HfZr2S3 (R32)

HfZr2S3 was built from HfS (P-6m2) by replacing 66.7% of the Hf by Zr in an ordered pattern.

The geometry is from PBE (VASP, 450 eV cutoff) under symmetry constraints. Values from the machine-learned potential MACE-MPA-0 follow a separate relaxation.

Computing times, on virtual CPUs of a shared server
Method | k-points | One run
PBE (VASP) | 9×9×9 | 2.3 min on 1 CPU
MACE-MPA-0 | n/a | under 1 s on 1 CPU
One run is the wall time to compute the 6-atom cell from scratch, at fixed geometry with those k-points, plus any analysis of its bands, orbitals and charges, which differs between methods.

The formation energy's elemental references include the S8 molecule.

Trigonal, R32 (No. 155, hexagonal axes), with a = 5.946 Å, c = 10.376 Å
S 9e (0, 0.6638, 1/2)
Hf 3a (0, 0, 0)
Zr 6c (0, 0, 0.3341)

Hf has 6 S at 2.62 Å; Zr has 6 S at 2.63 to 2.64 Å.

Property | Method and value
Formation energy (eV/atom) | PBE gives −1.602, MACE-MPA-0 gives −1.537
Volume per atom (Å³) | PBE gives 17.65, MACE-MPA-0 gives 17.50
Bulk modulus (GPa) | MACE-MPA-0 gives 178

It has no band gap in PBE.

At 0 K, MACE-MPA-0 finds no imaginary vibration in a supercell of 48 atoms.